Orthorhombic InGa2NAs2 from first principles

InGa2NAs2 was built from InGa2PAs2 (Imm2; itself made from GaAs by substitution) by replacing P by N.

Method
r2SCAN: meta-GGA DFT (our DFT code), gave the structure
PBEsol: plane-wave DFT (our DFT code), relaxed for itself
PET-OMAD-S: machine-learned potential, relaxed for itself

Computing times, on virtual CPUs of a shared AMD EPYC server
Method | k-points | One run
r2SCAN (our DFT code) | 9×9×9 | 1.7 min on 1 CPU
PBEsol (our DFT code) | 9×9×9 | 71 s on 1 CPU
r2SCAN+D3(BJ) (VASP) | 9×9×9 | not given
TASK (VASP) | 9×9×9 | not given
HSE06 (our DFT code) | 9×9×9 | 70 s on 12 CPUs
PET-OMAD-S | n/a | under 1 s on 1 CPU
One run is the wall time to compute the 6-atom cell from scratch, at fixed geometry with those k-points, plus any analysis of its bands, orbitals and charges, which differs between methods.

The hardness isn't simulated, but is estimated as 0.151 times the shear modulus, by Teter's empirical rule. In tests on known covalent crystals, that was typically within 20% of the measured hardness, and at times 50% off. It leaves out the hardening of real samples by alloying, dopants and other defects. The density of states is a broadened average over interpolated bands, and can be 20% or more from the value at the Fermi level itself.

Structure
The crystal is orthorhombic (Imm2). Its primitive cell in POSCAR format:
InGa2NAs2
1.0
0 -3.8065 0
-3.8939 0 0
1.9469 -1.9033 -8.0953
N Ga As In
1 2 2 1
Direct
0.0927 0.4073 0.8146
0.3292 0.6708 0.3416
0.6498 0.3502 0.7004
0.7378 0.7622 0.5244
0.4164 0.0836 0.1672
0.0241 0.9759 0.9518

Properties
Property | Method and value
Formation energy (eV/atom) | r2SCAN gives −0.202, PBEsol gives −0.088, PET-OMAD-S gives −0.105
Volume per atom (Å³) | r2SCAN gives 20.00, PBEsol gives 19.88, PET-OMAD-S gives 19.92
Bulk modulus (GPa) | PBEsol gives 84, PET-OMAD-S gives 81
Vickers hardness estimate (GPa) | PBEsol gives 6.1, PET-OMAD-S gives 5.8
Density of states at E_F (states/eV per atom) | r2SCAN gives 0.05, PBEsol gives 0.09
Shear modulus (GPa) | PBEsol gives 40, PET-OMAD-S gives 38

It has no band gap in r2SCAN, and the states at the Fermi level are mainly As p.

Stability
At 0 K, PBEsol finds no imaginary vibration at the zone centre.